Relaxed structures: LuScTa2O8

A uniaxial stress strained LuScTa2O8 along [001]. Positive strain is tensile. Indices refer to the conventional cell of the ordered crystal (P2). The atoms and the rest of the lattice relaxed, so that the only stress is the imposed one.

LuScTa2O8 (P2), -1% uniaxial strain along [001], relaxed in PBEsol (VASP):
{"group": "P2", "cell": {"a": 4.911, "b": 5.687, "c": 5.095, "beta": 92.25}, "sites": [["Lu", "1a", 0, 0.81, 0], ["O", "2e", 0.2361, 0.1144, 0.8418], ["O", "2e", 0.2389, 0.8923, 0.3538], ["O", "2e", 0.2762, 0.3984, 0.3065], ["O", "2e", 0.2908, 0.5976, 0.8075], ["Sc", "1b", 0, 0.1867, 0.5], ["Ta", "1c", 0.5, 0.318, 0], ["Ta", "1d", 0.5, 0.68, 0.5]]}

LuScTa2O8 (P2), -2% uniaxial strain along [001], relaxed in PBEsol (VASP):
{"group": "P2", "cell": {"a": 4.933, "b": 5.696, "c": 5.043, "beta": 92.09}, "sites": [["Lu", "1a", 0, 0.8083, 0], ["O", "2e", 0.2363, 0.1135, 0.8416], ["O", "2e", 0.2395, 0.8933, 0.3535], ["O", "2e", 0.2762, 0.3996, 0.3073], ["O", "2e", 0.2908, 0.5963, 0.8083], ["Sc", "1b", 0, 0.1885, 0.5], ["Ta", "1c", 0.5, 0.316, 0], ["Ta", "1d", 0.5, 0.6819, 0.5]]}

LuScTa2O8 (P2), -3% uniaxial strain along [001], relaxed in PBEsol (VASP):
{"group": "P2", "cell": {"a": 4.954, "b": 5.707, "c": 4.992, "beta": 91.91}, "sites": [["Lu", "1a", 0, 0.8069, 0], ["O", "2e", 0.2364, 0.1127, 0.8415], ["O", "2e", 0.2401, 0.8941, 0.3532], ["O", "2e", 0.2763, 0.4006, 0.3083], ["O", "2e", 0.291, 0.5951, 0.8093], ["Sc", "1b", 0, 0.1901, 0.5], ["Ta", "1c", 0.5, 0.3142, 0], ["Ta", "1d", 0.5, 0.6837, 0.5]]}

LuScTa2O8 (P2), -3% uniaxial strain along [001], other dimensions held, relaxed in PBEsol (VASP):
{"group": "P2", "cell": {"a": 4.888, "b": 5.678, "c": 4.992, "beta": 92.35}, "sites": [["Lu", "1a", 0, 0.8043, 0], ["O", "2e", 0.2372, 0.1089, 0.8401], ["O", "2e", 0.2408, 0.8981, 0.3517], ["O", "2e", 0.2722, 0.4036, 0.3038], ["O", "2e", 0.2876, 0.5925, 0.805], ["Sc", "1b", 0, 0.1916, 0.5], ["Ta", "1c", 0.5, 0.3136, 0], ["Ta", "1d", 0.5, 0.6843, 0.5]]}
